WMo2C3 (P-62m)

WMo2C3 was derived from WMo2P3 (P-62m; itself made from MoP by substitution) by replacing P by C.

We optimised the atoms and lattice with plane-wave PBEsol, keeping the symmetry. For comparison we relaxed it with the machine-learned potential MACE-MPA-0.

Computing times, on virtual CPUs of a shared Intel Xeon (Granite Rapids) server
Method | k-points | One run
PBEsol | 9×9×14 | 57 s on 1 CPU
MACE-MPA-0 | n/a | under 1 s on 1 CPU
One run is the wall time to compute the 6-atom cell from scratch, at fixed geometry with those k-points, plus any analysis of its bands, orbitals and charges, which differs between methods.

The formation energy's elemental references include diamond-cubic C. The plasma energy is the unscreened one, from the bands' slopes on the Fermi surface, which was sampled on a fine grid of its own, and not on the k-mesh. It is not the plasmon's energy, which is shifted by transitions between bands. Among metals that have been measured, Drude fits to optical data mostly come within 10% of such values for simple and noble metals. They are up to about 40% lower for transition metals and their compounds, and lower still for strongly correlated ones. The mean over directions is a root mean square. Spin-orbit coupling can matter with W: in tests on metals with 5d elements, it lowered the plasma energy by 5% typically and 17% at most. The resistivity is only the part that phonons cause in a perfect, ordered crystal, by the Boltzmann equation with harmonic phonons and no thermal expansion. In tests, half of 39 compounds measured 1.2 to 2 times PBEsol's, in part from their defects. A third measured more, carbides often several times as much, and a few somewhat less. Spin-orbit coupling is left out, and can matter with W: in tests with Ta, W, Re, Ir and Pt, leaving it out put the resistivity 4 to 36% low. The mean over directions is the inverse of the mean conductivity, and is near a polycrystal's value.

The crystal is hexagonal (P-62m). Its primitive cell in fractional coordinates:
a, b, c = 5.012, 5.012, 2.814 Å; α, β, γ = 90°, 90°, 120°
C 0.668 0 0.5
C 0 0.668 0.5
C 0.332 0.332 0.5
Mo 0.3333 0.6667 0
Mo 0.6667 0.3333 0
W 0 0 0

At 0 K, PBEsol finds no imaginary vibration in a supercell of 72 atoms.

Formation energy (eV/atom): PBEsol gives −0.234, MACE-MPA-0 gives −0.096
Volume per atom (Å³): PBEsol gives 10.20, MACE-MPA-0 gives 10.29
Resistivity from phonons at 300 K (mean over directions), in μΩ cm: PBEsol gives 8.7
Drude plasma energy (mean over directions), in eV: PBEsol gives 3.92

It has no band gap in PBEsol, and the states at the Fermi level are mainly Mo d and W d.